Relaxed structures: NbCrPt6

In NbCrPt6, every Cr atom was replaced by Ti, V, Mo or W. Each began in the structure of NbCrPt6, and the atoms and the lattice relaxed within its symmetry.

NbVPt6 (P4/mmm), spin-polarized, relaxed in r2SCAN (VASP):
{"group": "P4/mmm", "cell": {"a": 3.951, "c": 7.875}, "sites": [["Nb", "1a", 0, 0, 0], ["Pt", "1c", 0.5, 0.5, 0], ["Pt", "1d", 0.5, 0.5, 0.5], ["Pt", "4i", 0, 0.5, 0.2487], ["V", "1b", 0, 0, 0.5]]}

NbMoPt6 (P4/mmm), spin-polarized, relaxed in r2SCAN (VASP):
{"group": "P4/mmm", "cell": {"a": 3.976, "c": 7.912}, "sites": [["Mo", "1b", 0, 0, 0.5], ["Nb", "1a", 0, 0, 0], ["Pt", "1c", 0.5, 0.5, 0], ["Pt", "1d", 0.5, 0.5, 0.5], ["Pt", "4i", 0, 0.5, 0.2469]]}

NbWPt6 (P4/mmm), relaxed in r2SCAN (VASP):
{"group": "P4/mmm", "cell": {"a": 3.964, "c": 7.909}, "sites": [["Nb", "1a", 0, 0, 0], ["Pt", "1c", 0.5, 0.5, 0], ["Pt", "1d", 0.5, 0.5, 0.5], ["Pt", "4i", 0, 0.5, 0.2516], ["W", "1b", 0, 0, 0.5]]}

NbTiPt6 (P4/mmm), held on the lattice of NbCrPt6, relaxed in PBEsol (GPAW):
{"group": "P4/mmm", "cell": {"a": 3.919, "c": 7.813}, "sites": [["Nb", "1a", 0, 0, 0], ["Pt", "1c", 0.5, 0.5, 0], ["Pt", "1d", 0.5, 0.5, 0.5], ["Pt", "4i", 0, 0.5, 0.2516], ["Ti", "1b", 0, 0, 0.5]]}

NbTiPt6 (P4/mmm), held on the lattice of NbCrPt6, relaxed in r2SCAN (VASP):
{"group": "P4/mmm", "cell": {"a": 3.948, "c": 7.876}, "sites": [["Nb", "1a", 0, 0, 0], ["Pt", "1c", 0.5, 0.5, 0], ["Pt", "1d", 0.5, 0.5, 0.5], ["Pt", "4i", 0, 0.5, 0.2517], ["Ti", "1b", 0, 0, 0.5]]}
